Relaxed structures: Zr4NiP

The amount of Pt in Zr4NiP was varied, by putting it in place of one Ni atom in cells of 48 and 24 atoms. In each cell the atoms and the lattice relaxed.

Zr4NiP (P4/mcc), relaxed in HSE06:
{"group": "P4/mcc", "cell": {"a": 6.425, "c": 5.346}, "sites": [["Ni", "2a", 0, 0, 0.25], ["P", "2c", 0.5, 0.5, 0.25], ["Zr", "8m", 0.1593, 0.3388, 0]]}

Zr4NiP (P4/mcc), relaxed in HSEsol:
{"group": "P4/mcc", "cell": {"a": 6.376, "c": 5.3}, "sites": [["Ni", "2a", 0, 0, 0.25], ["P", "2c", 0.5, 0.5, 0.25], ["Zr", "8m", 0.159, 0.3388, 0]]}

Pt substituting for Ni in Zr4NiP (P4/mcc), 12.5% Pt, relaxed in r2SCAN:
{"group": "I422", "cell": {"a": 12.943, "c": 10.692}, "sites": [["Ni", "2a", 0, 0, 0], ["Ni", "4c", 0, 0.5, 0], ["Ni", "4d", 0, 0.5, 0.25], ["Ni", "4e", 0, 0, 0.2478], ["P", "8g", 0.2496, 0.2496, 0], ["P", "8j", 0.2497, 0.2503, 0.75], ["Pt", "2b", 0, 0, 0.5], ["Zr", "16k", 0.0791, 0.1689, 0.8745], ["Zr", "16k", 0.0792, 0.3307, 0.1252], ["Zr", "16k", 0.0795, 0.3314, 0.625], ["Zr", "16k", 0.0806, 0.1722, 0.373]]}

Pt substituting for Ni in Zr4NiP (P4/mcc), 12.5% Pt, relaxed in PBEsol:
{"group": "I422", "cell": {"a": 12.825, "c": 10.531}, "sites": [["Ni", "2a", 0, 0, 0], ["Ni", "4c", 0, 0.5, 0], ["Ni", "4d", 0, 0.5, 0.25], ["Ni", "4e", 0, 0, 0.2474], ["P", "8g", 0.2496, 0.2496, 0], ["P", "8j", 0.2497, 0.2503, 0.75], ["Pt", "2b", 0, 0, 0.5], ["Zr", "16k", 0.0794, 0.1695, 0.8746], ["Zr", "16k", 0.0796, 0.3302, 0.1252], ["Zr", "16k", 0.0799, 0.3309, 0.625], ["Zr", "16k", 0.0809, 0.1728, 0.373]]}

Pt substituting for Ni in Zr4NiP (P4/mcc), 12.5% Pt, relaxed in HSE06:
{"group": "I422", "cell": {"a": 12.884, "c": 10.689}, "sites": [["Ni", "2a", 0, 0, 0], ["Ni", "4c", 0, 0.5, 0], ["Ni", "4d", 0, 0.5, 0.25], ["Ni", "4e", 0, 0, 0.2482], ["P", "8g", 0.2495, 0.2495, 0], ["P", "8j", 0.2498, 0.2502, 0.75], ["Pt", "2b", 0, 0, 0.5], ["Zr", "16k", 0.0793, 0.3301, 0.1254], ["Zr", "16k", 0.0794, 0.1692, 0.8743], ["Zr", "16k", 0.0801, 0.3313, 0.6251], ["Zr", "16k", 0.0807, 0.1725, 0.3735]]}

Pt substituting for Ni in Zr4NiP (P4/mcc), 12.5% Pt, relaxed in HSEsol:
{"group": "I422", "cell": {"a": 12.79, "c": 10.588}, "sites": [["Ni", "2a", 0, 0, 0], ["Ni", "4c", 0, 0.5, 0], ["Ni", "4d", 0, 0.5, 0.25], ["Ni", "4e", 0, 0, 0.248], ["P", "8g", 0.2495, 0.2495, 0], ["P", "8j", 0.2498, 0.2502, 0.75], ["Pt", "2b", 0, 0, 0.5], ["Zr", "16k", 0.0791, 0.3301, 0.1254], ["Zr", "16k", 0.0792, 0.1692, 0.8743], ["Zr", "16k", 0.0799, 0.3313, 0.625], ["Zr", "16k", 0.0805, 0.1726, 0.3734]]}

Pt substituting for Ni in Zr4NiP (P4/mcc), 25% Pt, relaxed in r2SCAN:
{"group": "I422", "cell": {"a": 9.162, "c": 10.737}, "sites": [["Ni", "2b", 0, 0, 0.5], ["Ni", "4e", 0, 0, 0.2517], ["P", "4c", 0, 0.5, 0], ["P", "4d", 0, 0.5, 0.25], ["Pt", "2a", 0, 0, 0], ["Zr", "16k", 0.0892, 0.2481, 0.6256], ["Zr", "16k", 0.091, 0.2524, 0.1272]]}

Pt substituting for Ni in Zr4NiP (P4/mcc), 25% Pt, relaxed in PBEsol:
{"group": "I422", "cell": {"a": 9.081, "c": 10.576}, "sites": [["Ni", "2b", 0, 0, 0.5], ["Ni", "4e", 0, 0, 0.2522], ["P", "4c", 0, 0.5, 0], ["P", "4d", 0, 0.5, 0.25], ["Pt", "2a", 0, 0, 0], ["Zr", "16k", 0.0893, 0.2491, 0.6254], ["Zr", "16k", 0.0913, 0.2532, 0.1271]]}

Pt substituting for Ni in Zr4NiP (P4/mcc), 25% Pt, relaxed in HSE06:
{"group": "I422", "cell": {"a": 9.127, "c": 10.719}, "sites": [["Ni", "2b", 0, 0, 0.5], ["Ni", "4e", 0, 0, 0.2516], ["P", "4c", 0, 0.5, 0], ["P", "4d", 0, 0.5, 0.25], ["Pt", "2a", 0, 0, 0], ["Zr", "16k", 0.0891, 0.2486, 0.6258], ["Zr", "16k", 0.0912, 0.2526, 0.1268]]}

Pt substituting for Ni in Zr4NiP (P4/mcc), 25% Pt, relaxed in HSEsol:
{"group": "I422", "cell": {"a": 9.06, "c": 10.626}, "sites": [["Ni", "2b", 0, 0, 0.5], ["Ni", "4e", 0, 0, 0.2517], ["P", "4c", 0, 0.5, 0], ["P", "4d", 0, 0.5, 0.25], ["Pt", "2a", 0, 0, 0], ["Zr", "16k", 0.0892, 0.2485, 0.6258], ["Zr", "16k", 0.0915, 0.2526, 0.1269]]}
